Relaxed structures: ZrSiO4

In ZrSiO4, a fraction x of the Si atoms was replaced by Ge. Every composition used one cell of 12 atoms with 2 of these sites, and the atoms and the lattice relaxed.

ZrSiO4 (I41/amd), relaxed in SCAN+rVV10 (VASP):
{"group": "I4_1/amd", "origin": 2, "cell": {"a": 6.602, "c": 5.988}, "sites": [["O", "16h", 0, 0.0656, 0.696], ["Si", "4a", 0, 0.25, 0.875], ["Zr", "4b", 0, 0.25, 0.375]]}

ZrSiO4 (I41/amd), relaxed in SCAN (VASP):
{"group": "I4_1/amd", "origin": 2, "cell": {"a": 6.612, "c": 5.99}, "sites": [["O", "16h", 0, 0.0659, 0.6959], ["Si", "4a", 0, 0.25, 0.875], ["Zr", "4b", 0, 0.25, 0.375]]}

Zr2SiGeO8 (I-4m2), relaxed in LDA (Quantum ESPRESSO):
{"group": "I-4m2", "cell": {"a": 6.616, "c": 6.075}, "sites": [["Ge", "2b", 0, 0, 0.5], ["O", "8i", 0, 0.1889, 0.3034], ["O", "8i", 0, 0.3169, 0.929], ["Si", "2d", 0, 0.5, 0.75], ["Zr", "2a", 0, 0, 0], ["Zr", "2c", 0, 0.5, 0.25]]}

Zr2SiGeO8 (I-4m2), relaxed in SCAN+rVV10 (VASP):
{"group": "I-4m2", "cell": {"a": 6.653, "c": 6.127}, "sites": [["Ge", "2b", 0, 0, 0.5], ["O", "8i", 0, 0.189, 0.3053], ["O", "8i", 0, 0.317, 0.9269], ["Si", "2d", 0, 0.5, 0.75], ["Zr", "2a", 0, 0, 0], ["Zr", "2c", 0, 0.5, 0.25]]}

Zr2SiGeO8 (I-4m2), relaxed in SCAN (VASP):
{"group": "I-4m2", "cell": {"a": 6.673, "c": 6.147}, "sites": [["Ge", "2b", 0, 0, 0.5], ["O", "8i", 0, 0.1894, 0.3033], ["O", "8i", 0, 0.3174, 0.9266], ["Si", "2d", 0, 0.5, 0.75], ["Zr", "2a", 0, 0, 0], ["Zr", "2c", 0, 0.5, 0.25]]}

ZrGeO4 (I41/amd), relaxed in SCAN (VASP):
{"group": "I4_1/amd", "origin": 2, "cell": {"a": 6.718, "c": 6.312}, "sites": [["Ge", "4a", 0, 0.25, 0.875], ["O", "16h", 0, 0.0622, 0.6806], ["Zr", "4b", 0, 0.25, 0.375]]}

ZrGeO4 (I41/amd), relaxed in LDA (SIESTA):
{"group": "I4_1/amd", "origin": 2, "cell": {"a": 6.655, "c": 6.25}, "sites": [["Ge", "4a", 0, 0.25, 0.875], ["O", "16h", 0, 0.0632, 0.6775], ["Zr", "4b", 0, 0.25, 0.375]]}
